Relaxed structures: BaMnAl3

In BaMnAl3, a fraction x of the Al atoms was replaced by In. Every composition used one cell of 10 atoms with 6 of these sites, and the atoms and the lattice relaxed.

BaMnAl3 (Pm-3m), relaxed in r2SCAN (our DFT code):
{"group": "Pm-3m", "cell": {"a": 4.756}, "sites": [["Al", "3c", 0, 0.5, 0.5], ["Ba", "1a", 0, 0, 0], ["Mn", "1b", 0.5, 0.5, 0.5]]}

BaMnAl3 (Pm-3m), relaxed in optB88-vdW (VASP):
{"group": "Pm-3m", "cell": {"a": 4.766}, "sites": [["Al", "3c", 0, 0.5, 0.5], ["Ba", "1a", 0, 0, 0], ["Mn", "1b", 0.5, 0.5, 0.5]]}

BaMnAl3 (Pm-3m), relaxed in r2SCAN-L (VASP):
{"group": "Pm-3m", "cell": {"a": 4.751}, "sites": [["Al", "3c", 0, 0.5, 0.5], ["Ba", "1a", 0, 0, 0], ["Mn", "1b", 0.5, 0.5, 0.5]]}

BaMnAl3 (Pm-3m), relaxed in r2SCAN+rVV10 (our DFT code):
{"group": "Pm-3m", "cell": {"a": 4.743}, "sites": [["Al", "3c", 0, 0.5, 0.5], ["Ba", "1a", 0, 0, 0], ["Mn", "1b", 0.5, 0.5, 0.5]]}

BaMnAl3 (Pm-3m), relaxed in HSE06 (our DFT code):
{"group": "Pm-3m", "cell": {"a": 4.716}, "sites": [["Al", "3c", 0, 0.5, 0.5], ["Ba", "1a", 0, 0, 0], ["Mn", "1b", 0.5, 0.5, 0.5]]}

Ba2Mn2Al5In (I4/mmm), relaxed in PBEsol (our DFT code):
{"group": "I4/mmm", "cell": {"a": 6.694, "c": 9.716}, "sites": [["Al", "2a", 0, 0, 0], ["Al", "8f", 0.25, 0.25, 0.25], ["Ba", "4c", 0, 0.5, 0], ["In", "2b", 0, 0, 0.5], ["Mn", "4e", 0, 0, 0.2427]]}

Ba2Mn2Al5In (I4/mmm), relaxed in HSE06 (our DFT code):
{"group": "I4/mmm", "cell": {"a": 6.698, "c": 9.732}, "sites": [["Al", "2a", 0, 0, 0], ["Al", "8f", 0.25, 0.25, 0.25], ["Ba", "4c", 0, 0.5, 0], ["In", "2b", 0, 0, 0.5], ["Mn", "4e", 0, 0, 0.2423]]}

BaMnAlIn2 (P4/mmm), relaxed in r2SCAN (our DFT code):
{"group": "P4/mmm", "cell": {"a": 5.081, "c": 4.809}, "sites": [["Al", "1c", 0.5, 0.5, 0], ["Ba", "1a", 0, 0, 0], ["In", "2e", 0, 0.5, 0.5], ["Mn", "1d", 0.5, 0.5, 0.5]]}

BaMnAlIn2 (P4/mmm), relaxed in optB88-vdW (VASP):
{"group": "P4/mmm", "cell": {"a": 5.104, "c": 4.818}, "sites": [["Al", "1c", 0.5, 0.5, 0], ["Ba", "1a", 0, 0, 0], ["In", "2e", 0, 0.5, 0.5], ["Mn", "1d", 0.5, 0.5, 0.5]]}

BaMnAlIn2 (P4/mmm), relaxed in r2SCAN-L (VASP):
{"group": "P4/mmm", "cell": {"a": 5.1, "c": 4.817}, "sites": [["Al", "1c", 0.5, 0.5, 0], ["Ba", "1a", 0, 0, 0], ["In", "2e", 0, 0.5, 0.5], ["Mn", "1d", 0.5, 0.5, 0.5]]}

BaMnAlIn2 (P4/mmm), relaxed in r2SCAN+rVV10 (our DFT code):
{"group": "P4/mmm", "cell": {"a": 5.058, "c": 4.788}, "sites": [["Al", "1c", 0.5, 0.5, 0], ["Ba", "1a", 0, 0, 0], ["In", "2e", 0, 0.5, 0.5], ["Mn", "1d", 0.5, 0.5, 0.5]]}

BaMnAlIn2 (P4/mmm), relaxed in HSE06 (our DFT code):
{"group": "P4/mmm", "cell": {"a": 5.053, "c": 4.778}, "sites": [["Al", "1c", 0.5, 0.5, 0], ["Ba", "1a", 0, 0, 0], ["In", "2e", 0, 0.5, 0.5], ["Mn", "1d", 0.5, 0.5, 0.5]]}

Ba2Mn2AlIn5 (I4/mmm), spin-polarized, not the ground state, relaxed in PBEsol (our DFT code):
{"group": "I4/mmm", "cell": {"a": 7.157, "c": 9.885}, "sites": [["Al", "2b", 0, 0, 0.5], ["Ba", "4c", 0, 0.5, 0], ["In", "2a", 0, 0, 0], ["In", "8f", 0.25, 0.25, 0.25], ["Mn", "4e", 0, 0, 0.258]]}

Ba2Mn2AlIn5 (I4/mmm), spin-polarized, not the ground state, relaxed in HSE06 (our DFT code) (doubtful):
{"group": "I4/mmm", "cell": {"a": 7.381, "c": 10.222}, "sites": [["Al", "2b", 0, 0, 0.5], ["Ba", "4c", 0, 0.5, 0], ["In", "2a", 0, 0, 0], ["In", "8f", 0.25, 0.25, 0.25], ["Mn", "4e", 0, 0, 0.2584]]}

BaMnIn3 (Pm-3m), spin-polarized, relaxed in r2SCAN (our DFT code):
{"group": "Pm-3m", "cell": {"a": 5.185}, "sites": [["Ba", "1a", 0, 0, 0], ["In", "3c", 0, 0.5, 0.5], ["Mn", "1b", 0.5, 0.5, 0.5]]}

BaMnIn3 (Pm-3m), spin-polarized, relaxed in PBEsol (our DFT code):
{"group": "Pm-3m", "cell": {"a": 5.077}, "sites": [["Ba", "1a", 0, 0, 0], ["In", "3c", 0, 0.5, 0.5], ["Mn", "1b", 0.5, 0.5, 0.5]]}

BaMnIn3 (Pm-3m), spin-polarized, relaxed in r2SCAN+rVV10 (our DFT code):
{"group": "Pm-3m", "cell": {"a": 5.151}, "sites": [["Ba", "1a", 0, 0, 0], ["In", "3c", 0, 0.5, 0.5], ["Mn", "1b", 0.5, 0.5, 0.5]]}

BaMnIn3 (Pm-3m), spin-polarized, relaxed in HSE06 (our DFT code) (doubtful):
{"group": "Pm-3m", "cell": {"a": 5.246}, "sites": [["Ba", "1a", 0, 0, 0], ["In", "3c", 0, 0.5, 0.5], ["Mn", "1b", 0.5, 0.5, 0.5]]}
